Relaxed structures: HfSnO4

In HfSnO4, one Hf atom in 4 was replaced by V, Zr or Sb. All runs used one cell of 24 atoms, in which the atoms and the lattice relaxed.

V substituting for Hf in HfSnO4 (I41/amd), 1 in 4, spin-polarized, relaxed in PBE:
24
Lattice="0 6.8344 -0.199 6.7003 0 0 0 0.2038 -6.8371" pbc="T T T"
Sn 3.347 3.612 -6.925
O 2.036 0.291 -6.68
O 4.659 0.291 -6.68
O 2.058 3.586 -5.449
O 4.637 3.586 -5.449
Sn 3.347 6.861 -5.403
O 6.698 1.227 -5.152
Hf 6.698 3.388 -5.035
O 6.698 5.271 -4.454
O 3.347 1.367 -3.797
O 3.347 5.611 -3.841
Sn 6.698 0.193 -3.512
Hf 3.347 3.456 -3.521
O 1.286 3.17 -3.167
O 5.408 3.17 -3.167
O 1.24 0.225 -1.985
O 5.454 0.225 -1.985
Sn 6.698 3.683 -1.761
Hf 3.347 0.062 -1.713
O 3.347 4.747 -1.565
O 3.347 2.135 -1.532
O 6.698 5.189 -0.486
V 6.698 0.254 -0.347
O 6.698 2.318 -0.305

Zr substituting for Hf in HfSnO4 (I41/amd), 1 in 4, relaxed in PBE:
{"group": "P-4m2", "cell": {"a": 6.836, "c": 6.873}, "sites": [["Hf", "1c", 0.5, 0.5, 0.5], ["Hf", "2g", 0, 0.5, 0.2499], ["O", "4j", 0, 0.1922, 0.2894], ["O", "4j", 0, 0.3093, 0.9619], ["O", "4k", 0.1916, 0.5, 0.5384], ["O", "4k", 0.3086, 0.5, 0.2116], ["Sn", "1b", 0.5, 0.5, 0], ["Sn", "1d", 0, 0, 0.5], ["Sn", "2g", 0, 0.5, 0.7497], ["Zr", "1a", 0, 0, 0]]}

Sb substituting for Hf in HfSnO4 (I41/amd), 1 in 4, spin-polarized, relaxed in PBE:
{"group": "P-4m2", "cell": {"a": 6.845, "c": 6.933}, "sites": [["Hf", "1c", 0.5, 0.5, 0.5], ["Hf", "2g", 0, 0.5, 0.2542], ["O", "4j", 0, 0.1971, 0.298], ["O", "4j", 0, 0.3126, 0.9655], ["O", "4k", 0.1922, 0.5, 0.5399], ["O", "4k", 0.3089, 0.5, 0.2119], ["Sb", "1a", 0, 0, 0], ["Sn", "1b", 0.5, 0.5, 0], ["Sn", "1d", 0, 0, 0.5], ["Sn", "2g", 0, 0.5, 0.7488]]}
